Tetragonal Fe2Pt3Ni from first principles

The starting structure is a calculated one from the Alexandria database (agm003436082).

Method
r2SCAN: meta-GGA DFT (our DFT code), gave the structure
HSE06: hybrid DFT (our DFT code), at the r2SCAN geometry
PBEsol: plane-wave DFT (our DFT code), relaxed for itself
PET-OMat-S: machine-learned potential, relaxed for itself

Computing times, on virtual CPUs of a shared AMD EPYC server
Method | k-points | One run
r2SCAN (our DFT code) | 15×15×4 | 88 s on 2 CPUs
r2SCAN (VASP) | 15×15×4 | not given
PBEsol (our DFT code) | 15×15×4 | 87 s on 1 CPU
v2-sregTM (VASP) | 15×15×4 | not given
r2SCAN+rVV10 (our DFT code) | 15×15×4 | 92 s on 1 CPU
HSE06 (our DFT code) | 14×14×4 | 61 s on 16 CPUs
PET-OMat-S | n/a | under 1 s on 1 CPU
PBEsol+DMFT (w2dynamics) | 14×14×4 | not given
One run is the wall time to compute the 6-atom cell from scratch, at fixed geometry with those k-points, plus any analysis of its bands, orbitals and charges, which differs between methods. DMFT's k-points and times are for primitive cells, which can have fewer atoms, and one run covers its bands and all the iterations of its loop.

r2SCAN tends to overstate a metal's moments. HSE06 tends to make a metal's bands too wide and its moments too large, so a GGA is often nearer to measurement. The density of states is a broadened average over interpolated bands, and can be 20% or more from the value at the Fermi level itself. Bulk Fe2Pt3Ni was computed with parallel spins. At its relaxed geometry under PBEsol, the lower of two antiparallel starts ends within 15 meV per magnetic atom, so the true order is left open.

Properties
Property | Method and value
Formation energy (eV/atom) | r2SCAN gives −0.266, PBEsol gives −0.169, PET-OMat-S gives −0.199
Spin moment per atom (μB) | r2SCAN gives 1.39, HSE06 gives 1.48, PBEsol gives 1.22
Volume per atom (Å³) | r2SCAN gives 13.64, PBEsol gives 13.22, PET-OMat-S gives 13.75
Bulk modulus (GPa) | PET-OMat-S gives 172
Density of states within 0.4 eV of E_F (states/eV per atom) | r2SCAN gives 0.81, HSE06 gives 0.43, PBEsol gives 1.12

It has no band gap in r2SCAN, and the states at the Fermi level are mainly Ni d, Fe d and Pt d. It has none in HSE06 either. Dynamical mean-field theory (PBEsol+DMFT in w2dynamics; U = 6.6 eV and J = 0.82 eV on Fe d; U = 8.5 eV and J = 0.93 eV on Ni d) describes the paramagnet at 600 K. Such results depend on U and J. The paramagnet is a bad metal, in which d electrons of Fe scatter too strongly to form quasiparticles, so it has no mass enhancement. It has unscreened d moments of up to 2.7 μB.

Stability
At 0 K, PET-OMat-S finds no imaginary vibration at the zone centre.

Structure
{"space_group": "P4/mmm (No. 123)", "abc_angstrom": [2.719, 2.719, 11.068], "angles": [90, 90, 90], "sites": [["Fe", "2g", 0, 0, 0.331], ["Ni", "1a", 0, 0, 0], ["Pt", "1d", 0.5, 0.5, 0.5], ["Pt", "2h", 0.5, 0.5, 0.1633]]}